Crystal record: CuAg5 (Cmmm)

This crystal was built from PdAg5 (Cmmm) by replacing Pd by Cu.

How was it computed?
r2SCAN: meta-GGA DFT (VASP), gave the structure
PBEsol: plane-wave DFT (VASP), relaxed for itself
PET-OMat-S: machine-learned potential, relaxed for itself

Computing times, on virtual CPUs of a shared Intel Xeon server
Method | k-points | One run
r2SCAN (VASP) | 11×11×10 | not given
r2SCAN (GPAW) | 11×11×10 | 7.1 min on 8 CPUs
PBEsol (VASP) | 11×11×10 | not given
PET-OMat-S | n/a | under 1 s on 1 CPU
One run is the wall time to compute the 6-atom cell from scratch, at fixed geometry with those k-points, plus any analysis of its bands, orbitals and charges, which differs between methods.

The density of states is a broadened average over interpolated bands, and can be 20% or more from the value at the Fermi level itself.

Where are the atoms?
The crystal is orthorhombic (Cmmm). Its primitive cell in POSCAR format:
CuAg5
1.0
2.0135 -6.0271 0
2.0135 6.0271 0
0 0 4.0529
Cu Ag
1 5
Direct
0 0 0
0.5 0.5 0.5
0.6625 0.3375 0
0.3375 0.6625 0
0.837 0.163 0.5
0.163 0.837 0.5

What is known of its stability?
At 0 K, PET-OMat-S finds no imaginary vibration in a supercell of 48 atoms. In r2SCAN it is unstable against its elements.

What does the calculation predict?
Property | Method and value
Formation energy (eV/atom) | r2SCAN gives 0.060, PBEsol gives 0.050, PET-OMat-S gives 0.052
Volume per atom (Å³) | r2SCAN gives 16.39, PBEsol gives 15.80, PET-OMat-S gives 16.87
Bulk modulus (GPa) | PET-OMat-S gives 92
Density of states at E_F (states/eV per atom) | r2SCAN gives 0.28, PBEsol gives 0.28

It has no band gap in r2SCAN, and the states at the Fermi level are mainly Ag d and Ag p.